Crystal record: MoIr2Si2 (P-3m1)

MoIr2Si2 was modelled from RuIr2Si2 (P-3m1) by replacing Ru by Mo.

How was it computed?
Structure relaxed by r2SCAN in our DFT code. Relaxed separately: the hybrid HSE06 (our DFT code).

Computing times, on virtual CPUs of a shared AMD EPYC server
Method | k-points | One run
r2SCAN (our DFT code) | 10×10×7 | 31 s on 1 CPU
OFR2 (VASP) | 10×10×7 | not given
r2SCAN+rVV10 (VASP) | 10×10×7 | not given
HSE06 (our DFT code) | 8×8×6 | 71 s on 2 CPUs
PBEsol+DMFT (w2dynamics) | 14×14×10 | not given
One run is the wall time to compute the 5-atom cell from scratch, at fixed geometry with those k-points, plus any analysis of its bands, orbitals and charges, which differs between methods. DMFT's k-points and times are for primitive cells, which can have fewer atoms, and one run covers its bands and all the iterations of its loop.

The plasma energy is the unscreened one, from the bands' slopes on the Fermi surface, which was sampled on a fine grid of its own, and not on the k-mesh. It is not the plasmon's energy, which is shifted by transitions between bands. Among metals that have been measured, Drude fits to optical data mostly come within 10% of such values for simple and noble metals. They are up to about 40% lower for transition metals and their compounds, and lower still for strongly correlated ones. The mean over directions is a root mean square. Spin-orbit coupling can matter with Ir: in tests on metals with 5d elements, it lowered the plasma energy by 5% typically and 17% at most. The resistivity is only the part that phonons cause in a perfect, ordered crystal, by the Boltzmann equation with harmonic phonons and no thermal expansion. In tests, half of 74 compounds measured 1.1 to 2 times r2SCAN's value, or 1.2 to 2.1 times PBEsol's, in part from their defects. A quarter measured more, carbides often several times as much, and a few about a third less than was computed. Spin-orbit coupling is left out, and can matter with Ir: in tests with Ta, W, Re, Ir and Pt, leaving it out put the resistivity 4 to 36% low. The mean over directions is the inverse of the mean conductivity, and is near a polycrystal's value. HSE06 tends to make a metal's bands too wide and its moments too large, so a GGA is often nearer to measurement.

Where are the atoms?
The crystal is trigonal (P-3m1). Its primitive cell in extended XYZ format, in Å:
5
Lattice="4.0853 0 0 -2.0426 3.538 0 0 0 5.0897" pbc="T T T"
Si 0 2.359 4.025
Si 2.043 1.179 1.064
Mo 0 0 0
Ir 0 2.359 1.611
Ir 2.043 1.179 3.478

What does the calculation predict?
Formation energy (eV/atom): r2SCAN gives −0.348, HSE06 gives −0.408
Volume per atom (Å³): r2SCAN gives 14.71, HSE06 gives 14.54
Resistivity from phonons at 300 K (mean over directions), in μΩ cm: r2SCAN gives 25.9
Drude plasma energy (mean over directions), in eV: r2SCAN gives 5.97

It has no band gap in r2SCAN, and the states at the Fermi level are mainly Mo d and Ir d. It has none in HSE06 either. The machine-learned potential PET-MAD-S 1.6 has no result, as it relaxes the crystal to another structure. Dynamical mean-field theory (PBEsol+DMFT in w2dynamics; U = 3.2 eV and J = 0.53 eV on Mo d) describes the paramagnet at 600 K. Such results depend on U and J. The paramagnet is a Fermi liquid. It has a mass enhancement of 1.3 and no large unscreened d moment.

What is known of its stability?
At 0 K, r2SCAN finds no imaginary vibration in a supercell of 160 atoms.